Crystal record: Sc3TiAl2O9 (P-3m1)

Sc3TiAl2O9 was derived from La3TiAl2O9 (P-3m1) by replacing La by Sc.

How was it computed?
r2SCAN: meta-GGA DFT (VASP), gave the structure
MACE-MPA-0: machine-learned potential, relaxed for itself

Computing times, on virtual CPUs of a shared Intel Xeon server
Method | k-points | One run
r2SCAN (VASP) | 6×6×5 | not given
r2SCAN (GPAW) | 6×6×5 | 27 min on 8 CPUs
MACE-MPA-0 | n/a | under 1 s on 1 CPU
One run is the wall time to compute the 15-atom cell from scratch, at fixed geometry with those k-points, plus any analysis of its bands, orbitals and charges, which differs between methods.

A machine-learned potential finds that this structure, once disturbed, distorts and gains at least 299 meV per atom. The density of states is a broadened average over interpolated bands, and can be 20% or more from the value at the Fermi level itself.

Where are the atoms?
data_Sc3TiAl2O9
_symmetry_space_group_name_H-M 'P-3m1'
_symmetry_Int_Tables_number 164
_cell_length_a 5.198
_cell_length_b 5.198
_cell_length_c 6.53
_cell_angle_alpha 90
_cell_angle_beta 90
_cell_angle_gamma 120
loop_
_atom_site_label
_atom_site_fract_x
_atom_site_fract_y
_atom_site_fract_z
O1 0 0.5 0
O2 0.3288 0.1644 0.3166
Al1 0.6667 0.3333 0.1745
Ti1 0 0 0.5
Sc1 0 0 0
Sc2 0.3333 0.6667 0.2612

What does the calculation predict?
Method | Formation energy (eV/atom) | Volume per atom (Å³) | Density of states within 0.4 eV of E_F (states/eV per atom)
r2SCAN | −3.160 | 10.19 | 0.41
MACE-MPA-0 | −3.010 | 10.49 | n/a

It has no band gap in r2SCAN, and the states at the Fermi level are mainly Sc d.

What is known of its stability?
At 0 K, MACE-MPA-0 finds it unstable, with imaginary vibration at the zone centre (down to 318i cm⁻¹).